Relaxed structures: AgAlO2

In AgAlO2, one Ag atom in 8 was replaced by Se, Nb or Ru. All runs used one cell of 32 atoms, in which the atoms and the lattice relaxed.

Se substituting for Ag in AgAlO2 (Pna21), 1 in 8, spin-polarized, relaxed in r2SCAN:
32
Lattice="5.5453 0.1175 -5.454 -5.5055 -0.0305 -5.417 -5.431 6.8073 -0.0356" pbc="T T T"
O -1.937 2.285 -8.456
O 0.845 1.336 -8.362
Ag -2.978 4.399 -8.16
Ag -5.611 6.146 -8.175
Al -3.005 0.914 -8.129
Al -0.248 2.667 -8.11
O -2.868 0.517 -6.417
O 2.563 0.525 -6.369
O -5.46 2.803 -6.449
O -0.139 3.062 -6.393
O -3.416 4.599 -5.763
O -6.209 5.494 -5.84
O -0.692 5.724 -5.735
Ag 0.244 0.834 -5.544
Ag -2.313 2.499 -5.371
Ag 3.087 2.624 -5.374
Al -5.096 4.208 -5.405
Al 0.404 4.372 -5.383
Al -7.868 5.958 -5.431
Al -2.413 5.981 -5.375
O -5.301 3.889 -3.692
O 0.182 4.054 -3.669
O -7.941 6.32 -3.704
O -2.481 6.326 -3.666
O 0.908 1.388 -3.331
O -1.948 2.217 -2.985
Ag -5.622 6.041 -2.862
Al -0.234 2.602 -2.791
Ag -3.021 4.3 -2.675
Al -3.025 0.843 -2.638
Se -0.2 0.819 -0.475
O -3.457 4.62 -0.299

Se substituting for Ag in AgAlO2 (Pna21), 1 in 8, spin-polarized, relaxed in PBEsol:
32
Lattice="5.5421 0.1814 -5.4355 -5.508 -0.092 -5.4052 -5.3516 6.6713 -0.0406" pbc="T T T"
O 0.849 1.338 -8.431
O -1.946 2.281 -8.42
Ag -5.479 6.061 -8.192
Al -3.008 0.887 -8.106
Al -0.245 2.653 -8.083
Ag -3.002 4.367 -8.109
O -2.945 0.499 -6.376
O -5.401 2.699 -6.435
O -0.087 2.979 -6.35
O 2.496 0.566 -6.331
O -6.146 5.373 -5.89
O -0.628 5.641 -5.77
O -3.334 4.472 -5.728
Ag 0.211 0.759 -5.522
Ag 3.245 2.565 -5.368
Al -5.029 4.104 -5.393
Al 0.475 4.304 -5.359
Al -7.805 5.79 -5.421
Al -2.345 5.88 -5.358
Ag -2.216 2.391 -5.336
O -5.288 3.83 -3.67
O -7.831 6.136 -3.683
O 0.2 4.051 -3.638
O -2.346 6.219 -3.636
O 0.918 1.397 -3.373
O -1.966 2.218 -2.969
Ag -5.536 5.96 -2.862
Al -0.238 2.585 -2.782
Al -3.021 0.811 -2.631
Ag -3.064 4.288 -2.648
Se -0.19 0.777 -0.503
O -3.363 4.467 -0.277

Nb substituting for Ag in AgAlO2 (Pna21), 1 in 8, spin-polarized, relaxed in r2SCAN:
32
Lattice="5.3383 -0.0071 -5.4155 -5.3476 0.0024 -5.4245 -5.3492 7.072 -0.0023" pbc="T T T"
O 0.622 1.248 -8.745
O -2.046 2.247 -8.377
Al -0.345 2.644 -8.159
Al -3.035 0.839 -8.074
Ag -2.991 4.469 -8.094
Ag -5.678 6.132 -8.135
O 2.444 0.445 -6.478
O -0.129 3.092 -6.465
O -3.006 0.27 -6.388
O -5.499 3.068 -6.34
O -3.255 4.795 -5.753
O -5.959 5.847 -5.79
Nb -4.891 1.131 -5.715
O -0.523 5.975 -5.634
Ag 0.264 0.96 -5.377
Ag -2.267 2.608 -5.395
Al 0.36 4.418 -5.405
Al -4.94 4.467 -5.387
Al -7.647 6.089 -5.377
Al -2.299 6.24 -5.427
Ag 2.881 2.472 -5.331
O -5.215 4.029 -3.719
O 0.147 3.965 -3.717
O -7.841 6.596 -3.718
O -2.598 6.632 -3.741
O -2.078 2.337 -2.985
Al -3.052 0.886 -2.768
Al -0.409 2.705 -2.667
Ag -3.003 4.533 -2.683
Ag -5.711 6.052 -2.698
O 0.575 1.229 -2.603
O -3.26 4.656 -0.268

Nb substituting for Ag in AgAlO2 (Pna21), 1 in 8, spin-polarized, relaxed in PBEsol (doubtful):
32
Lattice="5.2783 -0.0138 -5.4255 -5.2897 -0.0453 -5.4366 -5.2631 7.001 0.0321" pbc="T T T"
O 0.58 1.233 -8.893
O -2.089 2.209 -8.381
Al -0.385 2.617 -8.179
Al -3.032 0.757 -8.087
Ag -2.981 4.441 -8.06
Ag -5.583 6.042 -8.109
O 2.308 0.387 -6.521
O -0.123 3.134 -6.515
O -3.089 0.092 -6.421
O -5.348 2.924 -6.301
O -5.826 5.723 -5.857
Nb -4.805 1.065 -5.687
O -3.083 4.673 -5.728
O -8.413 4.468 -5.604
O -0.398 6.04 -5.626
Ag 0.213 0.95 -5.366
Ag -2.162 2.487 -5.405
Al -4.786 4.382 -5.394
Al 0.411 4.387 -5.397
Al -7.492 5.945 -5.351
Al -2.217 6.195 -5.418
Ag 2.873 2.319 -5.325
O -5.153 3.99 -3.735
O 0.125 3.965 -3.696
O -7.729 6.502 -3.701
O -2.517 6.538 -3.714
O -2.128 2.386 -2.862
Al -3.041 0.879 -2.802
Al -0.425 2.678 -2.661
Ag -5.608 5.969 -2.726
Ag -2.997 4.531 -2.601
O 0.508 1.165 -2.514

Ru substituting for Ag in AgAlO2 (Pna21), 1 in 8, spin-polarized, relaxed in r2SCAN:
32
Lattice="5.385 0.0257 -5.4504 -5.3611 -0.0155 -5.4271 -5.3467 6.9278 0.0052" pbc="T T T"
O 0.643 1.222 -8.551
O -2.046 2.292 -8.466
Al -0.348 2.638 -8.159
Al -3.028 0.866 -8.143
Ag -2.975 4.451 -8.108
Ag -5.631 5.982 -8.115
O 2.454 0.454 -6.466
O -0.157 3.036 -6.456
O -2.893 0.439 -6.439
O -5.409 2.945 -6.423
O -5.989 5.706 -5.789
O -3.262 4.663 -5.737
O -0.565 5.817 -5.73
Ru -5.014 0.957 -5.368
Ag 0.288 0.954 -5.429
Ag -2.34 2.493 -5.382
Ag 3.069 2.495 -5.427
Al -4.961 4.323 -5.414
Al 0.385 4.347 -5.422
Al -7.681 6.038 -5.42
Al -2.29 6.103 -5.423
O -5.194 3.944 -3.714
O 0.168 3.935 -3.727
O -7.853 6.457 -3.72
O -2.467 6.489 -3.72
O 0.637 1.185 -3.072
O -2.042 2.282 -2.992
Al -3.044 0.859 -2.714
Al -0.335 2.603 -2.703
Ag -2.977 4.445 -2.685
Ag -5.652 5.982 -2.667
O -3.298 4.621 -0.308

Ru substituting for Ag in AgAlO2 (Pna21), 1 in 8, spin-polarized, relaxed in PBEsol:
32
Lattice="5.3504 0.0382 -5.4808 -5.3161 -0.0215 -5.447 -5.2947 6.8411 0.0062" pbc="T T T"
O 0.608 1.194 -8.651
O -2.079 2.296 -8.491
Al -3.036 0.841 -8.181
Al -0.372 2.628 -8.205
Ag -2.963 4.451 -8.114
Ag -5.584 5.883 -8.122
O -2.961 0.416 -6.456
O 2.422 0.473 -6.507
O -5.316 2.859 -6.456
O -0.163 3.009 -6.497
O -3.157 4.582 -5.769
O -5.888 5.66 -5.84
O -0.468 5.83 -5.757
Al -4.868 4.266 -5.452
Al 0.429 4.302 -5.455
Al -2.22 6.055 -5.455
Ru -4.96 0.988 -5.355
Ag 0.298 0.984 -5.45
Ag -2.295 2.418 -5.374
Ag 3.111 2.424 -5.407
Al -7.588 5.949 -5.448
O -5.144 3.894 -3.752
O 0.189 3.907 -3.754
O -7.762 6.369 -3.744
O -2.403 6.405 -3.737
O 0.58 1.128 -3.123
O -2.068 2.305 -3.003
Al -3.034 0.85 -2.737
Al -0.346 2.578 -2.736
Ag -2.986 4.441 -2.666
Ag -5.628 5.865 -2.651
O -3.204 4.498 -0.308
